Relaxed structures: Ca3Sn2PbTe6

Biaxial strain was applied to Ca3Sn2PbTe6 in the (001) plane. Positive strain is tensile. Indices refer to the conventional cell of the ordered crystal (C2/m). On the tetragonal axes of the simpler crystal in which Pb and Sn aren't told apart, (001) is of the type {111}. The atoms and the rest of the lattice relaxed, so that the only stress is the imposed one.

Ca3Sn2PbTe6 (C2/m), -0.5% biaxial strain in the (001) plane, relaxed in HSE06:
{"group": "C2/m", "cell": {"a": 14.251, "b": 6.367, "c": 9.089, "beta": 108.55}, "sites": [["Ca", "2b", 0, 0.5, 0], ["Ca", "4i", 0.1668, 0, 0.3332], ["Pb", "2d", 0, 0.5, 0.5], ["Sn", "4i", 0.1657, 0, 0.8339], ["Te", "2a", 0, 0, 0], ["Te", "2c", 0, 0, 0.5], ["Te", "4i", 0.1689, 0.5, 0.8383], ["Te", "4i", 0.1691, 0.5, 0.3311]]}

Ca3Sn2PbTe6 (C2/m), -0.5% biaxial strain in the (001) plane, relaxed in PBEsol:
{"group": "C2/m", "cell": {"a": 14.085, "b": 6.29, "c": 8.991, "beta": 108.51}, "sites": [["Ca", "2b", 0, 0.5, 0], ["Ca", "4i", 0.167, 0, 0.3333], ["Pb", "2d", 0, 0.5, 0.5], ["Sn", "4i", 0.165, 0, 0.8331], ["Te", "2a", 0, 0, 0], ["Te", "2c", 0, 0, 0.5], ["Te", "4i", 0.1689, 0.5, 0.8383], ["Te", "4i", 0.1693, 0.5, 0.3309]]}

Ca3Sn2PbTe6 (C2/m), -0.5% biaxial strain in the (001) plane, relaxed in r2SCAN:
{"group": "C2/m", "cell": {"a": 14.276, "b": 6.376, "c": 9.106, "beta": 108.49}, "sites": [["Ca", "2b", 0, 0.5, 0], ["Ca", "4i", 0.1669, 0, 0.3332], ["Pb", "2d", 0, 0.5, 0.5], ["Sn", "4i", 0.1654, 0, 0.8334], ["Te", "2a", 0, 0, 0], ["Te", "2c", 0, 0, 0.5], ["Te", "4i", 0.1688, 0.5, 0.8381], ["Te", "4i", 0.1692, 0.5, 0.3311]]}

Ca3Sn2PbTe6 (C2/m), +0.5% biaxial strain in the (001) plane, relaxed in HSE06:
{"group": "C2/m", "cell": {"a": 14.395, "b": 6.431, "c": 9.029, "beta": 108.46}, "sites": [["Ca", "2c", 0, 0, 0.5], ["Ca", "4i", 0.1668, 0.5, 0.8332], ["Pb", "2a", 0, 0, 0], ["Sn", "4i", 0.1658, 0.5, 0.3339], ["Te", "2b", 0, 0.5, 0], ["Te", "2d", 0, 0.5, 0.5], ["Te", "4i", 0.1688, 0, 0.3381], ["Te", "4i", 0.1691, 0, 0.8312]]}

Ca3Sn2PbTe6 (C2/m), +0.5% biaxial strain in the (001) plane, relaxed in PBEsol:
{"group": "C2/m", "cell": {"a": 14.227, "b": 6.353, "c": 8.924, "beta": 108.38}, "sites": [["Ca", "2c", 0, 0, 0.5], ["Ca", "4i", 0.167, 0.5, 0.8333], ["Pb", "2a", 0, 0, 0], ["Sn", "4i", 0.1651, 0.5, 0.3331], ["Te", "2b", 0, 0.5, 0], ["Te", "2d", 0, 0.5, 0.5], ["Te", "4i", 0.1688, 0, 0.3381], ["Te", "4i", 0.1692, 0, 0.831]]}

Ca3Sn2PbTe6 (C2/m), +0.5% biaxial strain in the (001) plane, relaxed in r2SCAN:
{"group": "C2/m", "cell": {"a": 14.419, "b": 6.44, "c": 9.046, "beta": 108.41}, "sites": [["Ca", "2c", 0, 0, 0.5], ["Ca", "4i", 0.1669, 0.5, 0.8332], ["Pb", "2a", 0, 0, 0], ["Sn", "4i", 0.1655, 0.5, 0.3334], ["Te", "2b", 0, 0.5, 0], ["Te", "2d", 0, 0.5, 0.5], ["Te", "4i", 0.1687, 0, 0.338], ["Te", "4i", 0.1691, 0, 0.8311]]}

Ca3Sn2PbTe6 (C2/m), +1% biaxial strain in the (001) plane, relaxed in HSE06:
{"group": "C2/m", "cell": {"a": 14.466, "b": 6.463, "c": 9.0, "beta": 108.42}, "sites": [["Ca", "2c", 0, 0, 0.5], ["Ca", "4i", 0.1668, 0.5, 0.8332], ["Pb", "2a", 0, 0, 0], ["Sn", "4i", 0.1658, 0.5, 0.3339], ["Te", "2b", 0, 0.5, 0], ["Te", "2d", 0, 0.5, 0.5], ["Te", "4i", 0.1688, 0, 0.338], ["Te", "4i", 0.169, 0, 0.8312]]}

Ca3Sn2PbTe6 (C2/m), +1% biaxial strain in the (001) plane, relaxed in PBEsol:
{"group": "C2/m", "cell": {"a": 14.297, "b": 6.385, "c": 8.891, "beta": 108.32}, "sites": [["Ca", "2c", 0, 0, 0.5], ["Ca", "4i", 0.167, 0.5, 0.8332], ["Pb", "2a", 0, 0, 0], ["Sn", "4i", 0.1652, 0.5, 0.3331], ["Te", "2b", 0, 0.5, 0], ["Te", "2d", 0, 0.5, 0.5], ["Te", "4i", 0.1688, 0, 0.3381], ["Te", "4i", 0.1692, 0, 0.831]]}

Ca3Sn2PbTe6 (C2/m), +1% biaxial strain in the (001) plane, relaxed in r2SCAN:
{"group": "C2/m", "cell": {"a": 14.491, "b": 6.472, "c": 9.017, "beta": 108.38}, "sites": [["Ca", "2c", 0, 0, 0.5], ["Ca", "4i", 0.1669, 0.5, 0.8331], ["Pb", "2a", 0, 0, 0], ["Sn", "4i", 0.1655, 0.5, 0.3334], ["Te", "2b", 0, 0.5, 0], ["Te", "2d", 0, 0.5, 0.5], ["Te", "4i", 0.1687, 0, 0.3379], ["Te", "4i", 0.1691, 0, 0.8311]]}

Ca3Sn2PbTe6 (C2/m), +1% biaxial strain in the (001) plane, other dimensions held, relaxed in HSE06:
{"group": "C2/m", "cell": {"a": 14.466, "b": 6.463, "c": 9.067, "beta": 108.67}, "sites": [["Ca", "2c", 0, 0, 0.5], ["Ca", "4i", 0.1668, 0.5, 0.8332], ["Pb", "2a", 0, 0, 0], ["Sn", "4i", 0.1659, 0.5, 0.3339], ["Te", "2b", 0, 0.5, 0], ["Te", "2d", 0, 0.5, 0.5], ["Te", "4i", 0.1688, 0, 0.3381], ["Te", "4i", 0.1691, 0, 0.8312]]}

Ca3Sn2PbTe6 (C2/m), +1% biaxial strain in the (001) plane, other dimensions held, relaxed in PBEsol:
{"group": "C2/m", "cell": {"a": 14.297, "b": 6.385, "c": 8.966, "beta": 108.61}, "sites": [["Ca", "2c", 0, 0, 0.5], ["Ca", "4i", 0.167, 0.5, 0.8332], ["Pb", "2a", 0, 0, 0], ["Sn", "4i", 0.1652, 0.5, 0.3331], ["Te", "2b", 0, 0.5, 0], ["Te", "2d", 0, 0.5, 0.5], ["Te", "4i", 0.1687, 0, 0.3381], ["Te", "4i", 0.1692, 0, 0.831]]}

Ca3Sn2PbTe6 (C2/m), +1% biaxial strain in the (001) plane, other dimensions held, relaxed in r2SCAN:
{"group": "C2/m", "cell": {"a": 14.491, "b": 6.472, "c": 9.086, "beta": 108.62}, "sites": [["Ca", "2c", 0, 0, 0.5], ["Ca", "4i", 0.1669, 0.5, 0.8331], ["Pb", "2a", 0, 0, 0], ["Sn", "4i", 0.1656, 0.5, 0.3334], ["Te", "2b", 0, 0.5, 0], ["Te", "2d", 0, 0.5, 0.5], ["Te", "4i", 0.1687, 0, 0.3379], ["Te", "4i", 0.1691, 0, 0.8312]]}
